Relaxed structures: TiSe2

A second layer was laid on a sheet of TiSe2, in different stackings. The atoms and the in-plane lattice relaxed, and the threefold axis kept the layers from sliding.

A sheet of TiSe2, relaxed in PBE+D3(BJ) (GPAW):
3
Lattice="3.4474 0 0 -1.7237 2.9856 0 0 0 16.2014" pbc="T T F"
Se 0 1.99 6.476
Ti 1.724 0.995 8.101
Se 0 1.99 9.726

A sheet of TiSe2, two layers, parallel, Se over Se, relaxed in PBE+D3(BJ) (GPAW):
6
Lattice="3.4438 0 0 -1.7219 2.9824 0 0 0 23.1653" pbc="T T F"
Se 0 0 6.597
Ti 0 1.988 8.229
Se 0 0 9.844
Se 0 0 13.322
Ti 0 1.988 14.936
Se 0 0 16.568

A sheet of TiSe2, two layers, parallel, Se over Ti, relaxed in PBE+D3(BJ) (GPAW):
6
Lattice="3.4445 0 0 -1.7222 2.983 0 0 0 22.4653" pbc="T T F"
Se 0 0 6.507
Ti 0 1.989 8.133
Se 0 0 9.753
Se 0 1.989 12.714
Ti 1.722 0.994 14.329
Se 0 1.989 15.96

A sheet of TiSe2, two layers, turned 180°, Se over Se, relaxed in PBE+D3(BJ) (GPAW):
6
Lattice="3.4434 0 0 -1.7217 2.9821 0 0 0 23.1653" pbc="T T F"
Se 0 0 6.594
Ti 0 1.988 8.225
Se 0 0 9.841
Se 0 0 13.324
Ti 1.722 0.994 14.94
Se 0 0 16.571

A sheet of TiSe2, two layers, turned 180°, Se over Ti, relaxed in PBE+D3(BJ) (GPAW):
6
Lattice="3.4448 0 0 -1.7224 2.9833 0 0 0 22.4653" pbc="T T F"
Se 0 0 6.471
Ti 0 1.989 8.097
Se 0 0 9.716
Se 0 1.989 12.749
Ti 0 0 14.368
Se 0 1.989 15.995
